Relaxed structures: La3Te4

In La3Te4, one Te atom in 16 was replaced by S or Cl. All runs used one cell of 28 atoms, in which the atoms and the lattice relaxed.

S substituting for Te in La3Te4 (I-43d), 1 in 16, relaxed in r2SCAN:
{"group": "R3", "cell": {"a": 13.673, "c": 16.884}, "sites": [["La", "9b", 0.1616, 0.7055, 0.9569], ["La", "9b", 0.1616, 0.4524, 0.2046], ["La", "9b", 0.1647, 0.4552, 0.7086], ["La", "9b", 0.1749, 0.7075, 0.4551], ["S", "3a", 0, 0, 0.702], ["Te", "3a", 0, 0, 0.1777], ["Te", "3a", 0, 0, 0.4281], ["Te", "3a", 0, 0, 0.9306], ["Te", "9b", 0.0486, 0.4483, 0.0243], ["Te", "9b", 0.0511, 0.4515, 0.5254], ["Te", "9b", 0.0513, 0.6029, 0.7727], ["Te", "9b", 0.0573, 0.602, 0.2729]]}

S substituting for Te in La3Te4 (I-43d), 1 in 16, relaxed in PBEsol:
{"group": "R3", "cell": {"a": 13.418, "c": 16.37}, "sites": [["La", "9b", 0.166, 0.7081, 0.9583], ["La", "9b", 0.1662, 0.4581, 0.709], ["La", "9b", 0.1727, 0.4643, 0.2131], ["La", "9b", 0.1756, 0.706, 0.4519], ["S", "3a", 0, 0, 0.6753], ["Te", "3a", 0, 0, 0.1723], ["Te", "3a", 0, 0, 0.4221], ["Te", "3a", 0, 0, 0.9226], ["Te", "9b", 0.0498, 0.6011, 0.2732], ["Te", "9b", 0.0501, 0.6033, 0.7762], ["Te", "9b", 0.0518, 0.448, 0.5267], ["Te", "9b", 0.0524, 0.4491, 0.0274]]}

Cl substituting for Te in La3Te4 (I-43d), 1 in 16, relaxed in r2SCAN:
{"group": "R3", "cell": {"a": 13.638, "c": 17.087}, "sites": [["Cl", "3a", 0, 0, 0.7197], ["La", "9b", 0.1554, 0.447, 0.1958], ["La", "9b", 0.1575, 0.7033, 0.9547], ["La", "9b", 0.1634, 0.4536, 0.708], ["La", "9b", 0.1678, 0.7137, 0.4639], ["Te", "3a", 0, 0, 0.1784], ["Te", "3a", 0, 0, 0.4247], ["Te", "3a", 0, 0, 0.934], ["Te", "9b", 0.0438, 0.445, 0.0204], ["Te", "9b", 0.052, 0.6056, 0.771], ["Te", "9b", 0.0521, 0.4538, 0.5244], ["Te", "9b", 0.0606, 0.7967, 0.6095]]}

Cl substituting for Te in La3Te4 (I-43d), 1 in 16, relaxed in PBEsol:
{"group": "R3", "cell": {"a": 13.4, "c": 16.668}, "sites": [["Cl", "3a", 0, 0, 0.7128], ["La", "9b", 0.1576, 0.4484, 0.198], ["La", "9b", 0.1604, 0.705, 0.9557], ["La", "9b", 0.164, 0.4554, 0.7082], ["La", "9b", 0.1681, 0.7122, 0.4629], ["Te", "3a", 0, 0, 0.1742], ["Te", "3a", 0, 0, 0.4225], ["Te", "3a", 0, 0, 0.9291], ["Te", "9b", 0.0468, 0.445, 0.0216], ["Te", "9b", 0.0533, 0.4519, 0.5252], ["Te", "9b", 0.0535, 0.6079, 0.7723], ["Te", "9b", 0.059, 0.7934, 0.61]]}
